Relaxed structures: Mn3Pd4In

Hydrostatic pressure was applied to Mn3Pd4In. The atoms and the lattice relaxed at each pressure.

Mn3Pd4In (I4/mmm), spin-polarized, not the ground state, relaxed in LDA (Quantum ESPRESSO):
{"group": "I4/mmm", "cell": {"a": 4.031, "c": 14.17}, "sites": [["In", "2b", 0, 0, 0.5], ["Mn", "2a", 0, 0, 0], ["Mn", "4e", 0, 0, 0.2511], ["Pd", "8g", 0, 0.5, 0.1298]]}

Mn3Pd4In (I4/mmm), spin-polarized, not the ground state, relaxed in BEEF-vdW (VASP) (doubtful: it relaxed to a cell whose proportions differ from the given one's by over 8%):
{"group": "I4/mmm", "cell": {"a": 4.368, "c": 13.668}, "sites": [["In", "2b", 0, 0, 0.5], ["Mn", "2a", 0, 0, 0], ["Mn", "4e", 0, 0, 0.2496], ["Pd", "8g", 0, 0.5, 0.1307]]}

Mn3Pd4In (I4/mmm), spin-polarized, not the ground state, relaxed in r2SCAN (VASP):
{"group": "I4/mmm", "cell": {"a": 4.249, "c": 13.846}, "sites": [["In", "2b", 0, 0, 0.5], ["Mn", "2a", 0, 0, 0], ["Mn", "4e", 0, 0, 0.2495], ["Pd", "8g", 0, 0.5, 0.13]]}

Mn3Pd4In (I4/mmm), at 2 GPa, spin-polarized, not the ground state, relaxed in PBEsol (VASP):
{"group": "I4/mmm", "cell": {"a": 4.09, "c": 14.154}, "sites": [["In", "2b", 0, 0, 0.5], ["Mn", "2a", 0, 0, 0], ["Mn", "4e", 0, 0, 0.2508], ["Pd", "8g", 0, 0.5, 0.1298]]}

Mn3Pd4In (I4/mmm), at 2 GPa, spin-polarized, not the ground state, relaxed in BEEF-vdW (VASP) (doubtful: it relaxed to a cell whose proportions differ from the given one's by over 8%):
{"group": "I4/mmm", "cell": {"a": 4.342, "c": 13.601}, "sites": [["In", "2b", 0, 0, 0.5], ["Mn", "2a", 0, 0, 0], ["Mn", "4e", 0, 0, 0.2497], ["Pd", "8g", 0, 0.5, 0.1307]]}

Mn3Pd4In (I4/mmm), at 2 GPa, spin-polarized, not the ground state, relaxed in r2SCAN (VASP):
{"group": "I4/mmm", "cell": {"a": 4.232, "c": 13.768}, "sites": [["In", "2b", 0, 0, 0.5], ["Mn", "2a", 0, 0, 0], ["Mn", "4e", 0, 0, 0.2495], ["Pd", "8g", 0, 0.5, 0.13]]}

Mn3Pd4In (I4/mmm), at 4 GPa, spin-polarized, not the ground state, relaxed in PBEsol (VASP):
{"group": "I4/mmm", "cell": {"a": 4.064, "c": 14.154}, "sites": [["In", "2b", 0, 0, 0.5], ["Mn", "2a", 0, 0, 0], ["Mn", "4e", 0, 0, 0.2509], ["Pd", "8g", 0, 0.5, 0.1297]]}

Mn3Pd4In (I4/mmm), at 4 GPa, spin-polarized, not the ground state, relaxed in BEEF-vdW (VASP) (doubtful: it relaxed to a cell whose proportions differ from the given one's by over 8%):
{"group": "I4/mmm", "cell": {"a": 4.318, "c": 13.537}, "sites": [["In", "2b", 0, 0, 0.5], ["Mn", "2a", 0, 0, 0], ["Mn", "4e", 0, 0, 0.2497], ["Pd", "8g", 0, 0.5, 0.1307]]}

Mn3Pd4In (I4/mmm), at 4 GPa, spin-polarized, not the ground state, relaxed in r2SCAN (VASP):
{"group": "I4/mmm", "cell": {"a": 4.216, "c": 13.693}, "sites": [["In", "2b", 0, 0, 0.5], ["Mn", "2a", 0, 0, 0], ["Mn", "4e", 0, 0, 0.2496], ["Pd", "8g", 0, 0.5, 0.13]]}

Mn3Pd4In (I4/mmm), at 8 GPa, spin-polarized, not the ground state, relaxed in PBEsol (VASP) (doubtful):
{"group": "I4/mmm", "cell": {"a": 4.021, "c": 14.13}, "sites": [["In", "2b", 0, 0, 0.5], ["Mn", "2a", 0, 0, 0], ["Mn", "4e", 0, 0, 0.251], ["Pd", "8g", 0, 0.5, 0.1296]]}

Mn3Pd4In (I4/mmm), at 8 GPa, spin-polarized, not the ground state, relaxed in LDA (Quantum ESPRESSO):
{"group": "I4/mmm", "cell": {"a": 3.952, "c": 14.119}, "sites": [["In", "2b", 0, 0, 0.5], ["Mn", "2a", 0, 0, 0], ["Mn", "4e", 0, 0, 0.2511], ["Pd", "8g", 0, 0.5, 0.1296]]}

Mn3Pd4In (I4/mmm), at 8 GPa, spin-polarized, not the ground state, relaxed in BEEF-vdW (VASP) (doubtful: it relaxed to a cell whose proportions differ from the given one's by over 8%):
{"group": "I4/mmm", "cell": {"a": 4.28, "c": 13.401}, "sites": [["In", "2b", 0, 0, 0.5], ["Mn", "2a", 0, 0, 0], ["Mn", "4e", 0, 0, 0.2497], ["Pd", "8g", 0, 0.5, 0.1307]]}

Mn3Pd4In (I4/mmm), at 8 GPa, spin-polarized, not the ground state, relaxed in r2SCAN (VASP) (doubtful: it relaxed to a cell whose proportions differ from the given one's by over 8%):
{"group": "I4/mmm", "cell": {"a": 4.187, "c": 13.562}, "sites": [["In", "2b", 0, 0, 0.5], ["Mn", "2a", 0, 0, 0], ["Mn", "4e", 0, 0, 0.2496], ["Pd", "8g", 0, 0.5, 0.1301]]}
